Relaxed structures: Y3AgAl3Ge2

One point defect at a time was put into Y3AgAl3Ge2: Ge vacancy; Y vacancy. The perfect cell has 27 atoms. Its lattice was held, and the atoms relaxed.

Y3AgAl3Ge2 (P31m), relaxed in r2SCAN:
{"group": "P31m", "cell": {"a": 7.033, "c": 4.278}, "sites": [["Ag", "1a", 0, 0, 0.9994], ["Al", "3c", 0, 0.7625, 0.4994], ["Ge", "2b", "1/3", "2/3", 0.5006], ["Y", "3c", 0, 0.4142, 0.0004]]}

Y3AgAl3Ge2 (P31m), relaxed in PBEsol:
{"group": "P31m", "cell": {"a": 6.975, "c": 4.242}, "sites": [["Ag", "1a", 0, 0, 0.9997], ["Al", "3c", 0, 0.7609, 0.4996], ["Ge", "2b", "1/3", "2/3", 0.5004], ["Y", "3c", 0, 0.4152, 0.0002]]}

A neutral Ge vacancy in Y3AgAl3Ge2 (P31m), 27-atom cell, relaxed in r2SCAN:
{"group": "R3", "cell": {"a": 12.181, "c": 12.833}, "sites": [["Ag", "9b", 0.0005, 0.6677, 0.667], ["Al", "9b", 0.1558, 0.7423, 0.5008], ["Al", "9b", 0.1577, 0.7482, 0.8341], ["Al", "9b", 0.161, 0.7457, 0.1657], ["Ge", "3a", 0, 0, 0.4947], ["Ge", "3a", 0, 0, 0.8372], ["Ge", "9b", 0.003, 0.3342, 0.5], ["Y", "9b", 0.0535, 0.1927, 0.005], ["Y", "9b", 0.055, 0.1926, 0.6668], ["Y", "9b", 0.0562, 0.1949, 0.3278]]}

A neutral Ge vacancy in Y3AgAl3Ge2 (P31m), 27-atom cell, relaxed in PBEsol:
{"group": "R3", "cell": {"a": 12.082, "c": 12.726}, "sites": [["Ag", "9b", 0.0004, 0.6661, 0.3337], ["Al", "9b", 0.1569, 0.7428, 0.5009], ["Al", "9b", 0.1589, 0.7479, 0.8342], ["Al", "9b", 0.1618, 0.7466, 0.1656], ["Ge", "3a", 0, 0, 0.4947], ["Ge", "3a", 0, 0, 0.8371], ["Ge", "9b", 0.0037, 0.3345, 0.5], ["Y", "9b", 0.0527, 0.192, 0.0055], ["Y", "9b", 0.0544, 0.1921, 0.6667], ["Y", "9b", 0.0554, 0.1943, 0.3273]]}

A neutral Y vacancy in Y3AgAl3Ge2 (P31m), 27-atom cell, relaxed in r2SCAN:
26
Lattice="-7.0329 0 -4.2777 3.5164 6.0907 -4.2777 3.5164 -6.0907 -4.2777" pbc="T T T"
Al 0.805 -1.506 -10.7
Al -1.596 0 -10.741
Al 0.805 1.506 -10.7
Y -1.457 -2.625 -8.561
Y -1.457 2.625 -8.561
Ag -0.05 0 -8.545
Y 2.894 0 -8.496
Ge -0.023 -4.069 -6.409
Ge 3.495 -2.05 -6.434
Ge -3.531 -1.998 -6.409
Al 0.806 -1.466 -6.396
Al -1.732 0 -6.377
Al 0.806 1.466 -6.396
Ge -3.531 1.998 -6.409
Ge 3.495 2.05 -6.434
Ge -0.023 4.069 -6.409
Y 2.072 -3.622 -4.28
Y -1.512 -2.49 -4.27
Ag -6.725 0 -4.295
Ag 0.025 0 -4.263
Y 2.961 0 -4.344
Y -1.512 2.49 -4.27
Y 2.072 3.622 -4.28
Al 0.831 -1.483 -2.151
Al 0.831 1.483 -2.151
Al -1.668 0 -2.134

A neutral Y vacancy in Y3AgAl3Ge2 (P31m), 27-atom cell, relaxed in PBEsol:
26
Lattice="-6.9754 0 -4.242 3.4877 6.0409 -4.242 3.4877 -6.0409 -4.242" pbc="T T T"
Al -1.605 0 -10.653
Al 0.804 -1.494 -10.609
Al 0.804 1.494 -10.609
Y -1.45 -2.599 -8.484
Ag -0.047 0 -8.475
Y -1.45 2.599 -8.484
Y 2.876 0 -8.426
Ge -0.02 -4.049 -6.367
Ge 3.473 -2.03 -6.38
Ge 3.473 2.03 -6.38
Ge -0.02 4.049 -6.367
Ge -3.505 -1.977 -6.344
Al 0.809 -1.463 -6.345
Al -1.722 0 -6.319
Al 0.809 1.463 -6.345
Ge -3.505 1.977 -6.344
Ag -6.697 0 -4.258
Y 2.943 0 -4.305
Y 2.051 -3.579 -4.245
Y -1.495 -2.483 -4.239
Ag 0.026 0 -4.23
Y -1.495 2.483 -4.239
Y 2.051 3.579 -4.245
Al 0.831 -1.475 -2.133
Al -1.665 0 -2.121
Al 0.831 1.475 -2.133
